RhCoCuAl3 (Amm2)

The starting structure is that of RhAl (Pm-3m), with 1/3 of the Rh replaced by Co and 1/3 of the Rh replaced by Cu in one ordered arrangement.

How was it computed?
r2SCAN: meta-GGA DFT (our DFT code), gave the structure
HSE06: hybrid DFT (our DFT code), at the r2SCAN geometry
PBEsol: plane-wave DFT (our DFT code), relaxed for itself
PET-OMat-S: machine-learned potential, relaxed for itself

Computing times, on virtual CPUs of a shared AMD EPYC server
Method | k-points | One run
r2SCAN (our DFT code) | 12×9×9 | 93 s on 1 CPU
r2SCAN (VASP) | 12×9×9 | not given
PBEsol (our DFT code) | 12×9×9 | 53 s on 1 CPU
MS-B86bl (VASP) | 12×9×9 | not given
r2SCAN (our DFT code, second run) | 12×9×9 | 52 s on 1 CPU
HSE06 (our DFT code) | 11×9×9 | 2.1 min on 8 CPUs
PET-OMat-S | n/a | under 1 s on 1 CPU
PBEsol+DMFT (w2dynamics) | 12×8×8 | not given
One run is the wall time to compute the 6-atom cell from scratch, at fixed geometry with those k-points, plus any analysis of its bands, orbitals and charges, which differs between methods. DMFT's k-points and times are for primitive cells, which can have fewer atoms, and one run covers its bands and all the iterations of its loop.

The properties listed below are for a state with no moment on Co. HSE06 tends to make a metal's bands too wide and its moments too large, so a GGA is often nearer to measurement. The density of states is a broadened average over interpolated bands, and can be 20% or more from the value at the Fermi level itself.

Where are the atoms?
The crystal is orthorhombic (Amm2). Its primitive cell in POSCAR format:
RhCoCuAl3
1.0
2.8947 0 0
0 2.076 6.2495
0 -2.076 6.2495
Al Co Cu Rh
3 1 1 1
Direct
0 0.9931 0.9931
0 0.3328 0.3328
0 0.6747 0.6747
0.5 0.8349 0.8349
0.5 0.5014 0.5014
0.5 0.1632 0.1632

What does the calculation predict?
Property | r2SCAN | HSE06 | PBEsol | PET-OMat-S
Formation energy (eV/atom) | −0.619 | n/a | −0.624 | −0.614
Volume per atom (Å³) | 12.52 | n/a | 12.48 | 12.86
Density of states at E_F (states/eV per atom) | 0.50 | 0.39 | 0.51 | n/a
Highest phonon at Γ (cm⁻¹) | n/a | n/a | 359 | 344

It has no band gap in r2SCAN. It has none in HSE06 either. Dynamical mean-field theory (PBEsol+DMFT in w2dynamics; U = 7.3 eV and J = 0.88 eV on Co d; U = 4.5 eV and J = 0.67 eV on Rh d) describes the paramagnet at 600 K. Such results depend on U and J. The paramagnet is a Fermi liquid. It has a mass enhancement of 1.3 and no large unscreened d moment.

What is known of its stability?
At 0 K, PET-OMat-S finds almost no stiffness against one strain.